Cubic Rb2RuBr6 from first principles

Rb2RuBr6 was modelled from K2RuBr6 (Fm-3m) by replacing K by Rb.

Structure relaxed by r2SCAN in our DFT code. Also run on that structure: PBEsol+SOC (VASP). Relaxed separately: PBEsol (our DFT code) and the machine-learned potential SevenNet-l3i5.

Computing times, on virtual CPUs of a shared AMD EPYC server
Method | k-points | One run
r2SCAN (our DFT code) | 6×6×6 | 51 s on 1 CPU
PBEsol (our DFT code) | 6×6×6 | 34 s on 1 CPU
PBEsol+SOC (VASP) | 6×6×6 | not given
LAK (VASP) | 6×6×6 | not given
OFR2 (VASP) | 6×6×6 | not given
SevenNet-l3i5 | n/a | under 1 s on 1 CPU
PBEsol+DMFT (w2dynamics) | 6×6×6 | not given
One run is the wall time to compute the 9-atom cell from scratch, at fixed geometry with those k-points, plus any analysis of its bands, orbitals and charges, which differs between methods. DMFT's k-points and times are for primitive cells, which can have fewer atoms, and one run covers its bands and all the iterations of its loop.

r2SCAN often misses the gap of magnetic compounds like this one. The formation energy's elemental references include the Br2 molecule. The density of states is a broadened average over interpolated bands, and can be 20% or more from the value at the Fermi level itself. Bulk Rb2RuBr6 was computed with parallel spins. At its relaxed geometry under PBEsol, the lower of two antiparallel starts ends within 15 meV per magnetic atom, so the true order is left open. A review of the runs doubts the highest phonon at Γ from r2SCAN (our DFT code), as the run may have ended in a false, metastable or unconverged electronic or spin state.

Cubic, Fm-3m (No. 225), with a = 10.474 Å
Rb 8c (1/4, 1/4, 1/4)
Br 24e (0, 0, 0.2381)
Ru 4a (0, 0, 0)

At 0 K, r2SCAN finds it unstable, with imaginary vibration at the zone centre (down to 136i cm⁻¹), though PBEsol finds no imaginary vibration at the zone centre.

Property | r2SCAN | PBEsol | PBEsol+SOC | SevenNet-l3i5
Formation energy (eV/atom) | −1.287 | −1.119 | n/a | −1.079
Spin moment per atom (μB) | 0.22 | 0.22 | 0.22 | n/a
Volume per atom (Å³) | 31.92 | 30.32 | n/a | 34.21
Bulk modulus (GPa) | n/a | 14 | n/a | 11
Density of states at E_F (states/eV per atom) | 0.67 | 0.60 | 0.60 | n/a
Shear modulus (GPa) | n/a | 7 | n/a | 5
Debye temperature from elasticity (K) | n/a | 128 | n/a | 110
Highest phonon at Γ (cm⁻¹) | 222 | 244 | n/a | 229

It has no band gap in r2SCAN, and the states at the Fermi level are mainly Ru d and Br p. The hybrid HSE06 in our DFT code has no result, as its electronic state failed the program's own checks. The hybrid HSE06 in the program VASP has no result, as it failed a test of convergence. Dynamical mean-field theory (PBEsol+DMFT in w2dynamics; U = 4.8 eV and J = 0.62 eV on Ru d; a static U of 3 eV on Br p) describes the paramagnet at 600 K. Such results depend on U and J, and a gap is typically 0.6 eV off. The paramagnet is an insulator, whose states are 68% Ru d just below the gap and 78% just above. It has a gap of about 0.4 eV and unscreened d moments of up to 1.8 μB.